Relaxed structures: MgLa2CoC

One point defect at a time was put into MgLa2CoC: Co vacancy; La vacancy; C interstitial. The perfect cell has 30 atoms. Its lattice was held, and the atoms relaxed.

A neutral Co vacancy in MgLa2CoC (P4/mmm), 30-atom cell, relaxed in r2SCAN:
{"group": "I4/mmm", "cell": {"a": 7.751, "c": 21.908}, "sites": [["C", "4e", 0, 0, 0.0949], ["C", "4e", 0, 0, 0.2559], ["C", "4e", 0, 0, 0.4187], ["Co", "2b", 0, 0, 0.5], ["Co", "4e", 0, 0, 0.174], ["Co", "4e", 0, 0, 0.3368], ["La", "8f", 0.25, 0.25, 0.25], ["La", "16m", 0.2473, 0.2473, 0.0837], ["Mg", "4c", 0, 0.5, 0], ["Mg", "8g", 0, 0.5, 0.1665]]}

A neutral Co vacancy in MgLa2CoC (P4/mmm), 30-atom cell, relaxed in PBEsol:
{"group": "I4/mmm", "cell": {"a": 7.611, "c": 21.856}, "sites": [["C", "4e", 0, 0, 0.0936], ["C", "4e", 0, 0, 0.2555], ["C", "4e", 0, 0, 0.4186], ["Co", "2b", 0, 0, 0.5], ["Co", "4e", 0, 0, 0.1735], ["Co", "4e", 0, 0, 0.3364], ["La", "8f", 0.25, 0.25, 0.25], ["La", "16m", 0.2478, 0.2478, 0.0838], ["Mg", "4c", 0, 0.5, 0], ["Mg", "8g", 0, 0.5, 0.1666]]}

A neutral La vacancy in MgLa2CoC (P4/mmm), 30-atom cell, relaxed in r2SCAN:
29
Lattice="-5.4808 5.4808 0 -5.4808 -5.4808 0 5.4808 0 10.9541" pbc="T T T"
Mg -5.497 -5.163 0.069
La -8.12 0.02 1.686
La -2.874 0.02 1.686
La -5.497 2.794 1.722
C -2.879 -2.704 1.774
Mg -5.497 -2.575 1.828
C -2.635 2.777 1.774
Mg -0.016 0.384 3.432
Co -2.979 -2.699 3.591
Mg -5.497 -0.126 3.591
Co -2.534 2.781 3.591
La -5.497 2.845 5.226
La -2.755 -5.402 5.411
C -2.776 -2.672 5.424
La -2.758 0.079 5.411
C -2.738 2.808 5.424
La -5.497 -2.618 5.559
Mg -0.016 0.048 7.172
Co -2.645 -2.665 7.252
Mg -5.497 0.288 7.329
Co -2.868 2.816 7.252
C -2.725 -2.65 9.089
La -2.703 0.123 9.113
La 2.67 0.123 9.113
C -2.788 2.831 9.089
La -0.016 -2.473 9.226
La -0.016 2.857 9.181
Co -2.71 -2.698 10.923
Co 2.677 -2.698 10.923

A neutral La vacancy in MgLa2CoC (P4/mmm), 30-atom cell, relaxed in PBEsol:
29
Lattice="-5.3821 5.3821 0 -5.3821 -5.3821 0 5.3821 0 10.9281" pbc="T T T"
Mg -5.398 -5.091 0.049
La -7.967 0.027 1.672
La -2.829 0.027 1.672
La -5.398 2.741 1.721
C -2.831 -2.651 1.776
Mg -5.398 -2.514 1.784
C -2.583 2.731 1.776
Mg -0.016 0.401 3.422
Co -2.934 -2.646 3.586
Mg -5.398 -0.147 3.585
Co -2.48 2.736 3.586
La -5.398 2.793 5.187
La -2.704 -5.306 5.397
C -2.721 -2.624 5.414
La -2.71 0.076 5.397
C -2.694 2.758 5.414
La -5.398 -2.573 5.579
Co -2.585 -2.621 7.237
Mg -0.016 0.017 7.154
Co -2.829 2.761 7.237
Mg -5.398 0.317 7.327
C -2.678 -2.605 9.066
La -2.646 0.113 9.096
La 2.614 0.113 9.096
C -2.736 2.777 9.066
La -0.016 -2.418 9.223
La -0.016 2.789 9.162
Co -2.663 -2.642 10.898
Co 2.631 -2.642 10.898

A neutral C interstitial in MgLa2CoC (P4/mmm), 30-atom cell, relaxed in r2SCAN:
31
Lattice="-5.4808 5.4808 0 -5.4808 -5.4808 0 5.4808 0 10.9541" pbc="T T T"
Co -2.739 2.222 0.103
C -2.739 -2.937 1.391
La -8.222 -0.281 1.462
La -5.47 -2.829 1.713
La -5.489 2.653 1.712
C -2.739 2.488 1.879
La -2.741 -0.197 2.126
Co -2.739 -3.438 3.091
Mg -5.807 -0.011 3.551
Mg 0.326 -0.013 3.554
Co -2.74 2.914 3.618
C -2.74 -2.907 4.786
La -2.743 0.088 5.186
La -5.426 -2.738 5.418
La -0.053 -2.739 5.418
C -2.74 2.743 5.42
La 2.742 -0.082 5.645
C -2.74 -2.561 6.047
Co -2.741 2.566 7.22
Mg -5.155 0.015 7.285
Mg -0.326 0.016 7.28
Co -2.742 -2.046 7.748
La 2.739 0.188 8.711
C -2.741 2.987 8.96
La -0.011 -2.651 9.124
La 0.01 2.83 9.126
C -2.741 -2.551 9.446
La -2.74 0.276 9.372
Co 2.741 -2.231 10.735
Mg 0.473 0.002 10.896
Mg 5.007 0.002 10.895

A neutral C interstitial in MgLa2CoC (P4/mmm), 30-atom cell, relaxed in PBEsol:
31
Lattice="-5.3821 5.3821 0 -5.3821 -5.3821 0 5.3821 0 10.9281" pbc="T T T"
Co -2.691 2.16 0.099
C -2.691 -2.899 1.375
La -8.073 -0.306 1.425
La -5.371 -2.783 1.709
La -5.393 2.599 1.709
C -2.691 2.412 1.876
La -2.691 -0.219 2.166
Co -2.69 -3.399 3.08
Mg -5.736 -0.02 3.541
Mg 0.355 -0.021 3.54
Co -2.692 2.861 3.607
C -2.692 -2.866 4.77
La -2.69 0.076 5.166
La -5.332 -2.692 5.405
La -0.051 -2.691 5.406
C -2.691 2.69 5.405
La 2.691 -0.077 5.645
C -2.692 -2.515 6.04
Co -2.691 2.52 7.204
Mg -5.026 0.021 7.27
Mg -0.356 0.021 7.271
Co -2.691 -1.982 7.73
La 2.691 0.22 8.645
C -2.691 2.969 8.934
La -0.011 -2.599 9.101
La 0.011 2.783 9.101
C -2.691 -2.483 9.434
La -2.691 0.306 9.388
Co 2.69 -2.158 10.711
Mg 0.517 -0.001 10.869
Mg 4.865 0 10.869
